Crystal record: B5P2AsBi2 (C2)

This crystal was derived from B5P2AsSb2 (C2; itself made from BP by substitution) by replacing Sb by Bi.

How was it computed?
The geometry is from r2SCAN (our DFT code, 500 eV cutoff) under symmetry constraints. Single-point runs followed with the hybrid HSE06 (our DFT code) and the hybrid DD-RSH-CAM+SOC (our DFT code). Values from PBEsol (our DFT code) follow a separate relaxation.

Computing times, on virtual CPUs of a shared AMD EPYC server
Method | k-points | One run
r2SCAN (our DFT code) | 6×6×5 | 78 s on 1 CPU
PBEsol (our DFT code) | 6×6×5 | 45 s on 1 CPU
HLE17 (VASP) | 6×6×5 | not given
HSE06 (our DFT code) | 4×4×3 | 74 s on 1 CPU
DD-RSH-CAM+SOC (our DFT code) | 4×4×3 | 4.3 min on 4 CPUs
One run is the wall time to compute the 10-atom cell from scratch, at fixed geometry with those k-points, plus any analysis of its bands, orbitals and charges, which differs between methods. One run of DD-RSH-CAM+SOC (our DFT code) leaves out the run for its permittivity.

The formation energy's elemental references include orthorhombic P. DD-RSH-CAM is a range-separated dielectric-dependent hybrid on PBE, with full exact exchange at short range and a share 1/ε∞ at long range. Its range is here the published mean, and isn't fitted. By the cell's electronic permittivity in r2SCAN, 1/ε∞ is 8.4%.

Where are the atoms?
Monoclinic, C2 (No. 5), with a = 11.020 Å, b = 4.949 Å, c = 7.787 Å, β = 134.7°
B 4c (0.4324, 0.187, 0.235), 2a (0, 0.276, 0), 4c (0.1937, 0.176, 0.567)
P 4c (0.1080, 0.451, 0.310)
As 2b (0, 0.944, 1/2)
Bi 4c (0.1985, 0.951, 0.106)

Bi has 4 B at 2.31 to 2.35 Å.

What does the calculation predict?
Property | Method and value
Band gap (eV) | r2SCAN gives 1.06, HSE06 gives 1.48, PBEsol gives 0.80, DD-RSH-CAM+SOC gives 1.29
Formation energy (eV/atom) | r2SCAN gives 0.186, PBEsol gives 0.211
Volume per atom (Å³) | r2SCAN gives 15.08, PBEsol gives 14.86
Mean static permittivity | r2SCAN gives 12.5, PBEsol gives 13.4
Bulk modulus (GPa) | PBEsol gives 125
Harmonic-mean hole mass (m_e) | r2SCAN gives 0.29, PBEsol gives 0.31
Mean electronic permittivity | r2SCAN gives 11.91, PBEsol gives 12.76
Shear modulus (GPa) | PBEsol gives 108
Debye temperature from elasticity (K) | PBEsol gives 530

In r2SCAN the gap is indirect. The cohesive energies that follow leave out zero-point motion and spin-orbit coupling. Auxiliary-field quantum Monte Carlo (AFQMC, in our DFT code with VASP) gives a cohesive energy of 4.37 ± 0.08 eV/atom at the r2SCAN geometry, while PBEsol gives 4.82, r2SCAN gives 4.32, Hartree-Fock gives 2.40 and the RPA on Hartree-Fock's orbitals gives 3.97.

What is known of its stability?
At 0 K, r2SCAN finds no imaginary vibration at the zone centre. In r2SCAN it is unstable against its elements.